Crystal record: La2PtN2 (I4/mmm)

The starting structure is a calculated one from the Alexandria database (agm002386536).

Structure relaxed by r2SCAN in our DFT code. Also run on that structure: the hybrid HSE06 (our DFT code) and the hybrid HSE12+SOC (our DFT code). Relaxed separately: PBEsol (our DFT code).

Computing times, on virtual CPUs of a shared AMD EPYC server
Method | k-points | One run
r2SCAN (our DFT code) | 7×7×7 | 28 s on 1 CPU
PBEsol (our DFT code) | 7×7×7 | 20 s on 1 CPU
TASK (VASP) | 7×7×7 | not given
r2SCAN+rVV10+SOC (our DFT code) | 7×7×7 | 40 s on 1 CPU
HSE06 (our DFT code) | 4×4×4 | 28 s on 1 CPU
HSE12+SOC (our DFT code) | 4×4×4 | 2 min on 2 CPUs
One run is the wall time to compute the 5-atom cell from scratch, at fixed geometry with those k-points, plus any analysis of its bands, orbitals and charges, which differs between methods. Semilocal runs correct the energies, forces and stresses of HSE06 (our DFT code) and HSE12+SOC (our DFT code) for a coarse k-mesh, and a single run's time leaves them out.

HSE12 is a refit of the screened hybrid HSE06, with more exact exchange. The HSE06 k-mesh is coarse, which can put its gap about 0.1 eV off.

The crystal is tetragonal (I4/mmm). Its primitive cell in extended XYZ format, in Å:
5
Lattice="0 -3.7417 0 -3.7417 0 0 1.8708 -1.8708 -6.3832" pbc="T T T"
N -1.871 -1.871 -4.284
N 0 -3.742 -2.099
La -1.871 -1.871 -1.91
La 0 -3.742 -4.473
Pt 0 0 0

La has 5 N at 2.37 to 2.65 Å.

Property | Method and value
Band gap (eV) | r2SCAN gives 0.00, HSE06 gives 0.18, PBEsol gives 0.00, HSE12+SOC gives 0.19
Formation energy (eV/atom) | r2SCAN gives −1.443, PBEsol gives −1.320
Volume per atom (Å³) | r2SCAN gives 17.87, PBEsol gives 17.33
Bulk modulus (GPa) | PBEsol gives 130
Shear modulus (GPa) | PBEsol gives 58
Debye temperature from elasticity (K) | PBEsol gives 316
Highest TO phonon at Γ (cm⁻¹) | PBEsol gives 549

It has no band gap in r2SCAN. The machine-learned potential MACE-MPA-0 disagrees on the highest TO phonon at Γ, giving 383 cm⁻¹.

At 0 K, PBEsol finds no imaginary vibration at the zone centre.